Relaxed structures: SrHfO3

In SrHfO3, one Hf atom in 6 was replaced by In, Sb or Lu. All runs used one cell of 30 atoms, in which the atoms and the lattice relaxed.

SrHfO3 (I4/mcm), relaxed in HSEsol:
{"group": "I4/mcm", "cell": {"a": 5.695, "c": 8.236}, "sites": [["Hf", "4c", 0, 0, 0], ["O", "4a", 0, 0, 0.25], ["O", "8h", 0.1937, 0.3063, 0.5], ["Sr", "4b", 0, 0.5, 0.25]]}

In substituting for Hf in SrHfO3 (I4/mcm), 1 in 6, spin-polarized, relaxed in r2SCAN:
{"group": "I4/m", "cell": {"a": 5.749, "c": 24.992}, "sites": [["Hf", "2b", 0, 0, 0.5], ["Hf", "4e", 0, 0, 0.1665], ["Hf", "4e", 0, 0, 0.333], ["In", "2a", 0, 0, 0], ["O", "4e", 0, 0, 0.0851], ["O", "4e", 0, 0, 0.25], ["O", "4e", 0, 0, 0.4162], ["O", "8h", 0.1778, 0.6898, 0.5], ["O", "16i", 0.1961, 0.3032, 0.3326], ["Sr", "4d", 0, 0.5, 0.25], ["Sr", "8g", 0, 0.5, 0.0844]]}

In substituting for Hf in SrHfO3 (I4/mcm), 1 in 6, spin-polarized, relaxed in PBEsol:
{"group": "I4/m", "cell": {"a": 5.72, "c": 24.916}, "sites": [["Hf", "2b", 0, 0, 0.5], ["Hf", "4e", 0, 0, 0.1665], ["Hf", "4e", 0, 0, 0.3331], ["In", "2a", 0, 0, 0], ["O", "4e", 0, 0, 0.0853], ["O", "4e", 0, 0, 0.25], ["O", "4e", 0, 0, 0.4161], ["O", "8h", 0.1765, 0.6887, 0.5], ["O", "16i", 0.1923, 0.3069, 0.3325], ["Sr", "4d", 0, 0.5, 0.25], ["Sr", "8g", 0, 0.5, 0.0838]]}

Sb substituting for Hf in SrHfO3 (I4/mcm), 1 in 6, spin-polarized, relaxed in r2SCAN:
{"group": "I4/m", "cell": {"a": 5.754, "c": 24.969}, "sites": [["Hf", "2b", 0, 0, 0.5], ["Hf", "4e", 0, 0, 0.1675], ["Hf", "4e", 0, 0, 0.3334], ["O", "4e", 0, 0, 0.0847], ["O", "4e", 0, 0, 0.2501], ["O", "4e", 0, 0, 0.4165], ["O", "8h", 0.1866, 0.6925, 0.5], ["O", "16i", 0.1967, 0.3031, 0.3329], ["Sb", "2a", 0, 0, 0], ["Sr", "4d", 0, 0.5, 0.25], ["Sr", "8g", 0, 0.5, 0.0841]]}

Sb substituting for Hf in SrHfO3 (I4/mcm), 1 in 6, spin-polarized, relaxed in PBEsol:
{"group": "I4/m", "cell": {"a": 5.725, "c": 24.917}, "sites": [["Hf", "2b", 0, 0, 0.5], ["Hf", "4e", 0, 0, 0.1676], ["Hf", "4e", 0, 0, 0.3334], ["O", "4e", 0, 0, 0.0849], ["O", "4e", 0, 0, 0.2502], ["O", "4e", 0, 0, 0.4164], ["O", "8h", 0.1813, 0.6883, 0.5], ["O", "16i", 0.1933, 0.3065, 0.3328], ["Sb", "2a", 0, 0, 0], ["Sr", "4d", 0, 0.5, 0.25], ["Sr", "8g", 0, 0.5, 0.0843]]}

Lu substituting for Hf in SrHfO3 (I4/mcm), 1 in 6, spin-polarized, relaxed in r2SCAN:
{"group": "I4/m", "cell": {"a": 5.754, "c": 25.09}, "sites": [["Hf", "2b", 0, 0, 0.5], ["Hf", "4e", 0, 0, 0.1674], ["Hf", "4e", 0, 0, 0.3329], ["Lu", "2a", 0, 0, 0], ["O", "4e", 0, 0, 0.0859], ["O", "4e", 0, 0, 0.2504], ["O", "4e", 0, 0, 0.4163], ["O", "8h", 0.1722, 0.6853, 0.5], ["O", "16i", 0.1964, 0.303, 0.3325], ["Sr", "4d", 0, 0.5, 0.25], ["Sr", "8g", 0, 0.5, 0.0857]]}

Lu substituting for Hf in SrHfO3 (I4/mcm), 1 in 6, spin-polarized, relaxed in PBEsol:
{"group": "I4/m", "cell": {"a": 5.724, "c": 25.004}, "sites": [["Hf", "2b", 0, 0, 0.5], ["Hf", "4e", 0, 0, 0.1673], ["Hf", "4e", 0, 0, 0.333], ["Lu", "2a", 0, 0, 0], ["O", "4e", 0, 0, 0.0858], ["O", "4e", 0, 0, 0.2504], ["O", "4e", 0, 0, 0.4163], ["O", "8h", 0.1721, 0.6844, 0.5], ["O", "16i", 0.1929, 0.3065, 0.3324], ["Sr", "4d", 0, 0.5, 0.25], ["Sr", "8g", 0, 0.5, 0.0852]]}

Lu substituting for Hf in SrHfO3 (I4/mcm), 1 in 6, spin-polarized, relaxed in HSE06:
{"group": "I4/m", "cell": {"a": 5.758, "c": 25.121}, "sites": [["Hf", "2b", 0, 0, 0.5], ["Hf", "4e", 0, 0, 0.1674], ["Hf", "4e", 0, 0, 0.3327], ["Lu", "2a", 0, 0, 0], ["O", "4e", 0, 0, 0.0862], ["O", "4e", 0, 0, 0.2504], ["O", "4e", 0, 0, 0.4162], ["O", "8h", 0.1631, 0.6799, 0.5], ["O", "16i", 0.1968, 0.3024, 0.3322], ["Sr", "4d", 0, 0.5, 0.25], ["Sr", "8g", 0, 0.5, 0.0868]]}

Lu substituting for Hf in SrHfO3 (I4/mcm), 1 in 6, spin-polarized, relaxed in HSEsol:
{"group": "I4/m", "cell": {"a": 5.703, "c": 24.957}, "sites": [["Hf", "2b", 0, 0, 0.5], ["Hf", "4e", 0, 0, 0.1674], ["Hf", "4e", 0, 0, 0.3327], ["Lu", "2a", 0, 0, 0], ["O", "4e", 0, 0, 0.0861], ["O", "4e", 0, 0, 0.2504], ["O", "4e", 0, 0, 0.4163], ["O", "8h", 0.1623, 0.6781, 0.5], ["O", "16i", 0.1944, 0.3048, 0.3323], ["Sr", "4d", 0, 0.5, 0.25], ["Sr", "8g", 0, 0.5, 0.0867]]}
